Tetragonal NaBiHf2O6 from first principles

NaBiHf2O6 was built from NaLaTi2O6 (Cm; itself made from BaTiO3 by substitution) by replacing La by Bi, then replacing Ti by Hf.

We optimised the atoms and lattice with plane-wave PBEsol in VASP, keeping the symmetry. We then ran the hybrid HSE06 (VASP) on the result. For comparison we relaxed it with the machine-learned potential SevenNet-0+D3(BJ).

Computing times, on virtual CPUs of a shared server
Method | k-points | One run
PBEsol (VASP) | 6×6×3 | not given
r2SCAN (GPAW) | 6×6×3 | 7.6 min on 4 CPUs
HSE06 (VASP) | 3×3×2 | not given
SevenNet-0+D3(BJ) | n/a | under 1 s on 1 CPU
One run is the wall time to compute the 10-atom cell from scratch, at fixed geometry with those k-points, plus any analysis of its bands, orbitals and charges, which differs between methods.

A machine-learned potential finds that this structure, once disturbed, distorts and gains at least 119 meV per atom. The HSE06 k-mesh misses a band edge, which was reached by a step of 0.29 eV along the PBEsol bands. Spin-orbit coupling is left out of the properties listed below, though the crystal holds Bi.

{"space_group": "P4/mmm (No. 123)", "abc_angstrom": [4.05, 4.05, 8.176], "angles": [90, 90, 90], "sites": [["O", "4i", 0, 0.5, 0.2201], ["O", "1c", 0.5, 0.5, 0], ["O", "1d", 0.5, 0.5, 0.5], ["Na", "1b", 0, 0, 0.5], ["Hf", "2h", 0.5, 0.5, 0.2522], ["Bi", "1a", 0, 0, 0]]}

At 0 K, PBEsol finds it unstable, with imaginary vibration at the zone centre (down to 156i cm⁻¹).

Property | Method and value
Band gap (eV) | PBEsol gives 1.98, HSE06 gives 3.37
Formation energy (eV/atom) | PBEsol gives −2.680, SevenNet-0+D3(BJ) gives −2.694
Volume per atom (Å³) | PBEsol gives 13.41, SevenNet-0+D3(BJ) gives 13.61
Bulk modulus (GPa) | SevenNet-0+D3(BJ) gives 169
Harmonic-mean electron mass (m_e) | PBEsol gives 0.414

In PBEsol the gap is indirect; the valence edge is mainly O p; the conduction edge is mainly Bi p.